Relaxed structures: W3MoS4Se4

In W3MoS4Se4, one Se atom in 12 (next to 3 Mo) was replaced by P, Cl or As. All runs used one cell of 36 atoms, in which the atoms and the lattice relaxed.

W3MoS4Se4 (P-6m2), relaxed in PBE+D3(BJ) (GPAW):
{"group": "P-6m2", "cell": {"a": 3.211, "c": 24.894}, "sites": [["Mo", "1b", 0, 0, 0.5], ["S", "2g", 0, 0, 0.1877], ["S", "2g", 0, 0, 0.3127], ["Se", "2i", "2/3", "1/3", 0.0687], ["Se", "2i", "2/3", "1/3", 0.4318], ["W", "1a", 0, 0, 0], ["W", "2i", "2/3", "1/3", 0.2502]]}

P substituting for Se (next to 3 Mo) in W3MoS4Se4 (P-6m2), 1 in 12, relaxed in PBE+D3(BJ) (GPAW):
{"group": "P31m", "cell": {"a": 5.56, "c": 24.663}, "sites": [["Mo", "3c", 0, 0.3301, 0.5031], ["P", "1a", 0, 0, 0.5662], ["S", "3c", 0, 0.3313, 0.6839], ["S", "3c", 0, 0.3333, 0.1884], ["S", "3c", 0, 0.3334, 0.3145], ["S", "3c", 0, 0.334, 0.81], ["Se", "1a", 0, 0, 0.0688], ["Se", "1a", 0, 0, 0.4335], ["Se", "1a", 0, 0, 0.9301], ["Se", "2b", "1/3", "2/3", 0.0688], ["Se", "2b", "1/3", "2/3", 0.434], ["Se", "2b", "1/3", "2/3", 0.5713], ["Se", "2b", "1/3", "2/3", 0.9301], ["W", "1a", 0, 0, 0.2514], ["W", "1a", 0, 0, 0.7472], ["W", "2b", "1/3", "2/3", 0.2514], ["W", "2b", "1/3", "2/3", 0.7468], ["W", "3c", 0, 0.3333, 0.9995]]}

Cl substituting for Se (next to 3 Mo) in W3MoS4Se4 (P-6m2), 1 in 12, relaxed in PBE+D3(BJ) (GPAW):
{"group": "P31m", "cell": {"a": 5.544, "c": 24.889}, "sites": [["Cl", "1a", 0, 0, 0.5662], ["Mo", "3c", 0, 0.3362, 0.5006], ["S", "3c", 0, 0.3331, 0.6868], ["S", "3c", 0, 0.3333, 0.3129], ["S", "3c", 0, 0.3334, 0.1875], ["S", "3c", 0, 0.3334, 0.8123], ["Se", "1a", 0, 0, 0.0688], ["Se", "1a", 0, 0, 0.4319], ["Se", "1a", 0, 0, 0.931], ["Se", "2b", "1/3", "2/3", 0.0688], ["Se", "2b", "1/3", "2/3", 0.4316], ["Se", "2b", "1/3", "2/3", 0.5702], ["Se", "2b", "1/3", "2/3", 0.931], ["W", "1a", 0, 0, 0.2502], ["W", "1a", 0, 0, 0.7496], ["W", "2b", "1/3", "2/3", 0.2502], ["W", "2b", "1/3", "2/3", 0.7495], ["W", "3c", 0, 0.3333, 0.9999]]}

As substituting for Se (next to 3 Mo) in W3MoS4Se4 (P-6m2), 1 in 12, relaxed in PBE+D3(BJ) (GPAW):
{"group": "P31m", "cell": {"a": 5.561, "c": 24.763}, "sites": [["As", "1a", 0, 0, 0.5713], ["Mo", "3c", 0, 0.333, 0.5014], ["S", "3c", 0, 0.3319, 0.6854], ["S", "3c", 0, 0.3332, 0.3135], ["S", "3c", 0, 0.3334, 0.1879], ["S", "3c", 0, 0.3338, 0.811], ["Se", "1a", 0, 0, 0.0688], ["Se", "1a", 0, 0, 0.4332], ["Se", "1a", 0, 0, 0.9306], ["Se", "2b", "1/3", "2/3", 0.0687], ["Se", "2b", "1/3", "2/3", 0.4324], ["Se", "2b", "1/3", "2/3", 0.5697], ["Se", "2b", "1/3", "2/3", 0.9306], ["W", "1a", 0, 0, 0.2506], ["W", "1a", 0, 0, 0.7484], ["W", "2b", "1/3", "2/3", 0.2507], ["W", "2b", "1/3", "2/3", 0.7481], ["W", "3c", 0, 0.3333, 0.9997]]}
